Crystal record: Hf4S3Se3Te2 (Pm)

This crystal was modelled from Pt4S3Se3Te2 (Pm; itself made from PtSe2 by substitution) by replacing Pt by Hf.

How was it computed?
PBE+D3(BJ): plane-wave DFT (VASP), gave the structure

Computing times, on virtual CPUs of a shared server
Method | k-points | One run
PBE+D3(BJ) (VASP) | 6×8×2 | 5.1 min on 2 CPUs
TPSS (VASP) | 6×8×2 | 7.1 min on 4 CPUs
One run is the wall time to compute the 12-atom cell from scratch, at fixed geometry with those k-points, plus any analysis of its bands, orbitals and charges, which differs between methods.

The cell's proportions changed by 29% as it relaxed. The density of states is a broadened average over interpolated bands, and can be 20% or more from the value at the Fermi level itself. The formation energy's elemental references include the S8 molecule.

What does the calculation predict?
Formation energy (eV/atom): PBE+D3(BJ) gives −1.321
Volume per atom (Å³): PBE+D3(BJ) gives 24.87
Density of states within 0.4 eV of E_F (states/eV per atom): PBE+D3(BJ) gives 0.17

It has no band gap in PBE+D3(BJ), and the states at the Fermi level are mainly Hf d and Te p.

Where are the atoms?
The crystal is monoclinic (Pm). Its primitive cell in fractional coordinates:
a, b, c = 6.26, 3.698, 12.896 Å; α, β, γ = 90°, 90.04°, 90°
S 0.221 0 0.8263
S 0.231 0.5 0.5867
S 0.782 0.5 0.4212
Se 0.7361 0.5 0.9108
Se 0.7364 0 0.663
Se 0.2719 0 0.3418
Te 0.7237 0 0.17
Te 0.2856 0.5 0.0802
Hf 0.9931 0 0.988
Hf 0.9988 0.5 0.7455
Hf 0.0046 0 0.5041
Hf 0.0157 0.5 0.2624